Relaxed structures: ZrNb2MoN4

A uniaxial stress strained ZrNb2MoN4 along [010]. Positive strain is tensile. Indices refer to the conventional cell of the ordered crystal (P2/m). The atoms and the rest of the lattice relaxed, so that the only stress is the imposed one.

ZrNb2MoN4 (P2/m), -1.6% uniaxial strain along [010], relaxed in PBEsol (VASP):
{"group": "P2/m", "cell": {"a": 5.092, "b": 2.883, "c": 5.809, "beta": 90.02}, "sites": [["Mo", "1h", 0.5, 0.5, 0.5], ["N", "2m", 0.3377, 0, 0.2562], ["N", "2n", 0.1774, 0.5, 0.7421], ["Nb", "1c", 0, 0, 0.5], ["Nb", "1e", 0.5, 0.5, 0], ["Zr", "1a", 0, 0, 0]]}

ZrNb2MoN4 (P2/m), -0.8% uniaxial strain along [010], relaxed in PBEsol (VASP):
{"group": "P2/m", "cell": {"a": 5.074, "b": 2.906, "c": 5.804, "beta": 90.08}, "sites": [["Mo", "1h", 0.5, 0.5, 0.5], ["N", "2m", 0.3391, 0, 0.2561], ["N", "2n", 0.1756, 0.5, 0.7421], ["Nb", "1c", 0, 0, 0.5], ["Nb", "1e", 0.5, 0.5, 0], ["Zr", "1a", 0, 0, 0]]}

ZrNb2MoN4 (P2/m), +0.8% uniaxial strain along [010], relaxed in PBEsol (VASP):
{"group": "P2/m", "cell": {"a": 5.043, "b": 2.953, "c": 5.79, "beta": 90.18}, "sites": [["Mo", "1h", 0.5, 0.5, 0.5], ["N", "2m", 0.3417, 0, 0.256], ["N", "2n", 0.1722, 0.5, 0.7421], ["Nb", "1c", 0, 0, 0.5], ["Nb", "1e", 0.5, 0.5, 0], ["Zr", "1a", 0, 0, 0]]}

ZrNb2MoN4 (P2/m), +1.6% uniaxial strain along [010], relaxed in PBEsol (VASP):
{"group": "P2/m", "cell": {"a": 5.028, "b": 2.976, "c": 5.783, "beta": 90.22}, "sites": [["Mo", "1h", 0.5, 0.5, 0.5], ["N", "2m", 0.3429, 0, 0.2559], ["N", "2n", 0.1706, 0.5, 0.7421], ["Nb", "1c", 0, 0, 0.5], ["Nb", "1e", 0.5, 0.5, 0], ["Zr", "1a", 0, 0, 0]]}

ZrNb2MoN4 (P2/m), +1.6% uniaxial strain along [010], other dimensions held, relaxed in PBEsol (VASP):
{"group": "P2/m", "cell": {"a": 5.058, "b": 2.976, "c": 5.797, "beta": 90.14}, "sites": [["Mo", "1h", 0.5, 0.5, 0.5], ["N", "2m", 0.3422, 0, 0.2558], ["N", "2n", 0.1715, 0.5, 0.7421], ["Nb", "1c", 0, 0, 0.5], ["Nb", "1e", 0.5, 0.5, 0], ["Zr", "1a", 0, 0, 0]]}
